Relaxed structures: TiRu2

Films of TiRu2 with (001) faces were cut to different thicknesses. Each has the bulk's composition, and bare surfaces. The in-plane lattice was held at the bulk's, and all atoms relaxed.

The (001) surface of TiRu2 (I41/amd), 5.9 Å film, relaxed in PBEsol (VASP):
6
Lattice="3.7911 0 0 0 3.7911 0 0 0 16.9628" pbc="T T F"
Ru 0 0 6.57
Ti 1.896 1.896 6.727
Ru 1.896 0 8.481
Ru 0 1.896 8.481
Ti 1.896 1.896 10.236
Ru 0 0 10.392

The (001) surface of TiRu2 (I41/amd), 11.7 Å film, relaxed in PBEsol (VASP):
12
Lattice="3.7911 0 0 0 3.7911 0 0 0 22.8315" pbc="T T F"
Ru 0 0 6.547
Ti 1.896 1.896 6.716
Ru 1.896 0 8.474
Ru 0 1.896 8.455
Ti 1.896 1.896 10.256
Ru 0 0 10.437
Ru 0 1.896 12.394
Ti 1.896 0 12.575
Ru 0 0 14.376
Ru 1.896 1.896 14.357
Ti 1.896 0 16.116
Ru 0 1.896 16.284

The (001) surface of TiRu2 (I41/amd), 17.6 Å film, relaxed in PBEsol (VASP):
18
Lattice="3.7911 0 0 0 3.7911 0 0 0 28.7002" pbc="T T F"
Ru 0 0 6.545
Ti 1.896 1.896 6.715
Ru 1.896 0 8.476
Ru 0 1.896 8.45
Ti 1.896 1.896 10.253
Ru 0 0 10.432
Ru 0 1.896 12.366
Ti 1.896 0 12.574
Ru 1.896 1.896 14.319
Ru 0 0 14.381
Ti 1.896 0 16.126
Ru 0 1.896 16.335
Ru 1.896 1.896 18.268
Ti 0 0 18.447
Ru 1.896 0 20.224
Ru 0 1.896 20.25
Ti 0 0 21.985
Ru 1.896 1.896 22.155
